Relaxed structures: LiTl2FeF6

One point defect at a time was put into LiTl2FeF6: F vacancy; Fe vacancy; Tl vacancy. The perfect cell has 40 atoms. Its lattice was held, and the atoms relaxed.

LiTl2FeF6 (Fm-3m), spin-polarized, relaxed in r2SCAN:
{"group": "Fm-3m", "cell": {"a": 8.238}, "sites": [["F", "24e", 0, 0, 0.2623], ["Fe", "4b", 0, 0, 0.5], ["Li", "4a", 0, 0, 0], ["Tl", "8c", 0.25, 0.25, 0.25]]}

LiTl2FeF6 (Fm-3m), spin-polarized, relaxed in PBEsol:
{"group": "Fm-3m", "cell": {"a": 8.212}, "sites": [["F", "24e", 0, 0, 0.2614], ["Fe", "4b", 0, 0, 0.5], ["Li", "4a", 0, 0, 0], ["Tl", "8c", 0.25, 0.25, 0.25]]}

LiTl2FeF6 (Fm-3m), spin-polarized, relaxed in r2SCAN+rVV10:
{"group": "Fm-3m", "cell": {"a": 8.173}, "sites": [["F", "24e", 0, 0, 0.2608], ["Fe", "4b", 0, 0, 0.5], ["Li", "4a", 0, 0, 0], ["Tl", "8c", 0.25, 0.25, 0.25]]}

A neutral F vacancy in LiTl2FeF6 (Fm-3m), 40-atom cell, spin-polarized, relaxed in r2SCAN (doubtful: the run may have ended in a false, metastable or unconverged electronic or spin state):
{"group": "P4mm", "cell": {"a": 8.238, "c": 8.238}, "sites": [["F", "1a", 0, 0, 0.2596], ["F", "1a", 0, 0, 0.7424], ["F", "1b", 0.5, 0.5, 0.2463], ["F", "2c", 0, 0.5, 0.2396], ["F", "2c", 0, 0.5, 0.7576], ["F", "4e", 0, 0.2389, 0.5022], ["F", "4e", 0, 0.2604, 0.9988], ["F", "4f", 0.2429, 0.5, 0.9963], ["F", "4f", 0.267, 0.5, 0.5093], ["Fe", "1a", 0, 0, 0.5004], ["Fe", "1b", 0.5, 0.5, 0.4764], ["Fe", "2c", 0, 0.5, 0.9987], ["Li", "1a", 0, 0, 0.9974], ["Li", "1b", 0.5, 0.5, 0.0248], ["Li", "2c", 0, 0.5, 0.5043], ["Tl", "4d", 0.2459, 0.2459, 0.2465], ["Tl", "4d", 0.247, 0.247, 0.7504]]}

A neutral F vacancy in LiTl2FeF6 (Fm-3m), 40-atom cell, spin-polarized, relaxed in PBEsol:
{"group": "P4mm", "cell": {"a": 8.212, "c": 8.212}, "sites": [["F", "1a", 0, 0, 0.2572], ["F", "1a", 0, 0, 0.7429], ["F", "1b", 0.5, 0.5, 0.2473], ["F", "2c", 0, 0.5, 0.2395], ["F", "2c", 0, 0.5, 0.7575], ["F", "4e", 0, 0.2402, 0.5008], ["F", "4e", 0, 0.2598, 0.9995], ["F", "4f", 0.2432, 0.5, 0.9949], ["F", "4f", 0.2665, 0.5, 0.5114], ["Fe", "1a", 0, 0, 0.4994], ["Fe", "1b", 0.5, 0.5, 0.4781], ["Fe", "2c", 0, 0.5, 0.9985], ["Li", "1a", 0, 0, 0.9986], ["Li", "1b", 0.5, 0.5, 0.0243], ["Li", "2c", 0, 0.5, 0.5045], ["Tl", "4d", 0.2456, 0.2456, 0.2469], ["Tl", "4d", 0.2456, 0.2456, 0.7499]]}

A neutral F vacancy in LiTl2FeF6 (Fm-3m), 40-atom cell, spin-polarized, relaxed in r2SCAN+rVV10 (doubtful: the run may have ended in a false, metastable or unconverged electronic or spin state):
{"group": "P4mm", "cell": {"a": 8.173, "c": 8.173}, "sites": [["F", "1a", 0, 0, 0.2579], ["F", "1a", 0, 0, 0.7434], ["F", "1b", 0.5, 0.5, 0.2459], ["F", "2c", 0, 0.5, 0.2413], ["F", "2c", 0, 0.5, 0.7567], ["F", "4e", 0, 0.2404, 0.5022], ["F", "4e", 0, 0.2591, 0.9988], ["F", "4f", 0.2443, 0.5, 0.9965], ["F", "4f", 0.2649, 0.5, 0.5088], ["Fe", "1a", 0, 0, 0.5001], ["Fe", "1b", 0.5, 0.5, 0.4777], ["Fe", "2c", 0, 0.5, 0.9989], ["Li", "1a", 0, 0, 0.999], ["Li", "1b", 0.5, 0.5, 0.0229], ["Li", "2c", 0, 0.5, 0.5028], ["Tl", "4d", 0.2465, 0.2465, 0.2472], ["Tl", "4d", 0.2473, 0.2473, 0.7503]]}

A neutral Fe vacancy in LiTl2FeF6 (Fm-3m), 40-atom cell, spin-polarized, relaxed in r2SCAN:
39
Lattice="-8.2384 0 0 0 0 8.2384 0 8.2384 0" pbc="T T T"
F -1.955 4.203 0.014
Li -4.389 4.336 0.014
Fe -4.201 8.173 0.033
F -0.037 2.174 0.078
F -6.306 4.093 0.143
F -6.143 8.207 0.157
F -4.038 6.249 0.365
F -4.048 0.099 1.947
F -4.005 4.022 1.856
F -0.145 4.276 1.944
Tl -6.385 6.208 1.889
Tl -2.059 2.01 2.03
Tl -5.881 2.266 2.308
Tl -2.427 5.547 2.278
F -0.016 8.076 2.363
Li -3.844 0.031 3.848
F -4.06 6.373 3.909
F -8.213 1.966 4.126
F -1.847 4.3 4.07
Fe -0.009 0.051 4.247
F -4.072 1.781 4.231
F -6.335 4.275 4.197
F -1.912 8.121 4.23
Li 0 4.035 4.262
F -6.232 8.095 4.279
F -7.944 6.301 4.609
Tl -5.776 6.077 5.247
Tl -2.276 2.286 5.987
Tl -6.006 2.184 6.055
F -8.211 0.179 6.162
F -8.183 4.063 6.29
Tl -2.04 6.123 6.251
F -4.601 4.704 6.375
F -4.574 7.636 6.36
F -2.308 0.013 8.013
Li -8.1 0.171 8.071
F -4.205 1.85 8.053
F -8.17 6.065 8.142
Fe -8.232 4.108 8.219

A neutral Fe vacancy in LiTl2FeF6 (Fm-3m), 40-atom cell, spin-polarized, relaxed in PBEsol:
39
Lattice="-8.2116 0 0 0 0 8.2116 0 8.2116 0" pbc="T T T"
Li -4.355 4.294 0.013
Fe -4.179 8.162 0.031
F -0.042 2.162 0.13
F -6.285 4.072 0.17
F -6.118 8.195 0.19
F -3.993 6.246 0.406
F -3.985 3.958 1.846
F -4.013 0.159 1.936
F -0.18 4.309 1.942
Tl -6.373 6.191 1.871
Tl -2.044 2.017 2.037
Tl -5.851 2.26 2.3
Tl -2.409 5.517 2.267
F -0.085 7.966 2.362
Li -3.844 0.046 3.848
F -4.039 6.361 3.87
F -8.176 1.957 4.057
F -6.312 4.246 4.146
F -1.851 4.281 4.099
Fe -0.015 0.05 4.233
F -4.07 1.797 4.244
Li -0.004 4.031 4.249
F -6.21 8.069 4.218
F -1.919 8.111 4.271
F -7.918 6.269 4.643
Tl -5.749 6.045 5.212
Tl -5.985 2.177 6.015
Tl -2.254 2.278 5.967
F -8.159 0.224 6.141
Tl -2.039 6.095 6.233
F -8.149 4.008 6.268
F -4.576 7.599 6.346
F -4.575 4.674 6.355
F -2.296 0.032 7.95
Li -8.076 0.17 8.043
F -4.193 1.86 7.977
F -8.142 6.048 8.09
Fe -8.208 4.092 8.19
F -1.961 4.178 8.197

A neutral Tl vacancy in LiTl2FeF6 (Fm-3m), 40-atom cell, spin-polarized, relaxed in r2SCAN:
{"group": "P-43m", "cell": {"a": 8.238}, "sites": [["F", "12i", 0.0088, 0.2508, 0.7492], ["F", "12i", 0.2464, 0.2464, 0.5171], ["Fe", "4e", 0.2448, 0.2448, 0.7552], ["Li", "4e", 0.2279, 0.2279, 0.2279], ["Tl", "1b", 0.5, 0.5, 0.5], ["Tl", "3c", 0, 0.5, 0.5], ["Tl", "3d", 0, 0, 0.5]]}

A neutral Tl vacancy in LiTl2FeF6 (Fm-3m), 40-atom cell, spin-polarized, relaxed in PBEsol:
{"group": "P-43m", "cell": {"a": 8.212}, "sites": [["F", "12i", 0.0111, 0.2497, 0.7503], ["F", "12i", 0.247, 0.247, 0.5194], ["Fe", "4e", 0.2456, 0.2456, 0.7544], ["Li", "4e", 0.2245, 0.2245, 0.2245], ["Tl", "1b", 0.5, 0.5, 0.5], ["Tl", "3c", 0, 0.5, 0.5], ["Tl", "3d", 0, 0, 0.5]]}

A neutral Tl vacancy in LiTl2FeF6 (Fm-3m), 40-atom cell, spin-polarized, relaxed in r2SCAN+rVV10:
{"group": "P-43m", "cell": {"a": 8.173}, "sites": [["F", "12i", 0.0084, 0.2521, 0.7479], ["F", "12i", 0.2482, 0.2482, 0.5139], ["Fe", "4e", 0.2454, 0.2454, 0.7546], ["Li", "4e", 0.2351, 0.2351, 0.2351], ["Tl", "1b", 0.5, 0.5, 0.5], ["Tl", "3c", 0, 0.5, 0.5], ["Tl", "3d", 0, 0, 0.5]]}
